Relaxed structures: Y2CS

One point defect at a time was put into Y2CS: S vacancy; Y vacancy; Cu interstitial. The perfect cell has 28 atoms. Its lattice was held, and the atoms relaxed.

Y2CS (R-3m), relaxed in r2SCAN+rVV10:
{"group": "R-3m", "cell": {"a": 3.71, "c": 19.006}, "sites": [["C", "3a", 0, 0, 0], ["S", "3b", 0, 0, 0.5], ["Y", "6c", 0, 0, 0.2628]]}

A neutral S vacancy in Y2CS (R-3m), 28-atom cell, relaxed in r2SCAN:
{"group": "R-3", "cell": {"a": 9.843, "c": 19.067}, "sites": [["C", "3b", 0, 0, 0.5], ["C", "18f", 0.0453, 0.8074, 0.1672], ["S", "18f", 0.0503, 0.8089, 0.6666], ["Y", "6c", 0, 0, 0.2373], ["Y", "18f", 0.047, 0.8096, 0.4292], ["Y", "18f", 0.0476, 0.8078, 0.9028]]}

A neutral S vacancy in Y2CS (R-3m), 28-atom cell, relaxed in PBEsol:
{"group": "R-3", "cell": {"a": 9.73, "c": 18.809}, "sites": [["C", "3b", 0, 0, 0.5], ["C", "18f", 0.0448, 0.8072, 0.1672], ["S", "18f", 0.0508, 0.8087, 0.6667], ["Y", "6c", 0, 0, 0.2383], ["Y", "18f", 0.0465, 0.8097, 0.4283], ["Y", "18f", 0.0479, 0.8065, 0.9026]]}

A neutral S vacancy in Y2CS (R-3m), 28-atom cell, relaxed in r2SCAN+rVV10:
{"group": "R-3", "cell": {"a": 9.816, "c": 19.006}, "sites": [["C", "3b", 0, 0, 0.5], ["C", "18f", 0.0454, 0.8075, 0.1672], ["S", "18f", 0.0502, 0.8089, 0.6666], ["Y", "6c", 0, 0, 0.2376], ["Y", "18f", 0.0472, 0.8096, 0.4291], ["Y", "18f", 0.0475, 0.8084, 0.9031]]}

A neutral Y vacancy in Y2CS (R-3m), 28-atom cell, relaxed in r2SCAN:
{"group": "R3", "cell": {"a": 9.843, "c": 19.067}, "sites": [["C", "3a", 0, 0, 0.0003], ["C", "9b", 0.0419, 0.8059, 0.6652], ["C", "9b", 0.1258, 0.4063, 0.0059], ["S", "3a", 0, 0, 0.4986], ["S", "9b", 0.0493, 0.8056, 0.1654], ["S", "9b", 0.1442, 0.4305, 0.4997], ["Y", "3a", 0, 0, 0.7354], ["Y", "9b", 0.0466, 0.811, 0.4021], ["Y", "9b", 0.0501, 0.8082, 0.9278], ["Y", "9b", 0.141, 0.4254, 0.2611], ["Y", "9b", 0.1476, 0.4302, 0.7405]]}

A neutral Y vacancy in Y2CS (R-3m), 28-atom cell, relaxed in PBEsol:
{"group": "R3", "cell": {"a": 9.73, "c": 18.809}, "sites": [["C", "3a", 0, 0, 0], ["C", "9b", 0.0416, 0.8056, 0.6651], ["C", "9b", 0.1252, 0.4061, 0.0061], ["S", "3a", 0, 0, 0.4987], ["S", "9b", 0.0496, 0.8067, 0.1659], ["S", "9b", 0.1446, 0.4302, 0.4996], ["Y", "3a", 0, 0, 0.736], ["Y", "9b", 0.0465, 0.8113, 0.4024], ["Y", "9b", 0.0508, 0.8089, 0.9272], ["Y", "9b", 0.1409, 0.4256, 0.2606], ["Y", "9b", 0.1474, 0.4301, 0.7408]]}

A neutral Y vacancy in Y2CS (R-3m), 28-atom cell, relaxed in r2SCAN+rVV10:
{"group": "R3", "cell": {"a": 9.816, "c": 19.006}, "sites": [["C", "3a", 0, 0, 0.0002], ["C", "9b", 0.0424, 0.8061, 0.6652], ["C", "9b", 0.1261, 0.4066, 0.0059], ["S", "3a", 0, 0, 0.4986], ["S", "9b", 0.0493, 0.8063, 0.1657], ["S", "9b", 0.1443, 0.4305, 0.4997], ["Y", "3a", 0, 0, 0.7355], ["Y", "9b", 0.0466, 0.811, 0.4022], ["Y", "9b", 0.05, 0.808, 0.9276], ["Y", "9b", 0.1409, 0.4254, 0.261], ["Y", "9b", 0.1475, 0.4299, 0.7406]]}

A neutral Cu interstitial in Y2CS (R-3m), 28-atom cell, relaxed in r2SCAN:
{"group": "R3", "cell": {"a": 9.843, "c": 19.067}, "sites": [["C", "3a", 0, 0, 0.0066], ["C", "9b", 0.0465, 0.8105, 0.6652], ["C", "9b", 0.1423, 0.431, 0.0003], ["Cu", "3a", 0, 0, 0.1206], ["S", "3a", 0, 0, 0.4987], ["S", "9b", 0.045, 0.809, 0.1669], ["S", "9b", 0.1486, 0.4303, 0.5012], ["Y", "3a", 0, 0, 0.2682], ["Y", "3a", 0, 0, 0.7354], ["Y", "9b", 0.0447, 0.8063, 0.404], ["Y", "9b", 0.0493, 0.8114, 0.9317], ["Y", "9b", 0.124, 0.404, 0.734], ["Y", "9b", 0.1455, 0.4289, 0.2604]]}

A neutral Cu interstitial in Y2CS (R-3m), 28-atom cell, relaxed in PBEsol:
{"group": "R3", "cell": {"a": 9.73, "c": 18.809}, "sites": [["C", "3a", 0, 0, 0.0069], ["C", "9b", 0.0463, 0.8105, 0.6651], ["C", "9b", 0.1423, 0.4311, 0.0002], ["Cu", "3a", 0, 0, 0.1209], ["S", "3a", 0, 0, 0.4985], ["S", "9b", 0.0448, 0.8083, 0.167], ["S", "9b", 0.1492, 0.4304, 0.5013], ["Y", "3a", 0, 0, 0.2677], ["Y", "3a", 0, 0, 0.736], ["Y", "9b", 0.0447, 0.8064, 0.4045], ["Y", "9b", 0.0495, 0.8118, 0.9312], ["Y", "9b", 0.1237, 0.4035, 0.7346], ["Y", "9b", 0.1453, 0.4291, 0.2597]]}

A neutral Cu interstitial in Y2CS (R-3m), 28-atom cell, relaxed in r2SCAN+rVV10:
{"group": "R3", "cell": {"a": 9.816, "c": 19.006}, "sites": [["C", "3a", 0, 0, 0.0065], ["C", "9b", 0.0465, 0.8105, 0.6652], ["C", "9b", 0.1423, 0.431, 0.0003], ["Cu", "3a", 0, 0, 0.1207], ["S", "3a", 0, 0, 0.4986], ["S", "9b", 0.045, 0.8088, 0.1669], ["S", "9b", 0.1487, 0.4303, 0.5012], ["Y", "3a", 0, 0, 0.268], ["Y", "3a", 0, 0, 0.7356], ["Y", "9b", 0.0447, 0.8064, 0.4042], ["Y", "9b", 0.0493, 0.8115, 0.9316], ["Y", "9b", 0.124, 0.404, 0.7341], ["Y", "9b", 0.1455, 0.429, 0.2602]]}
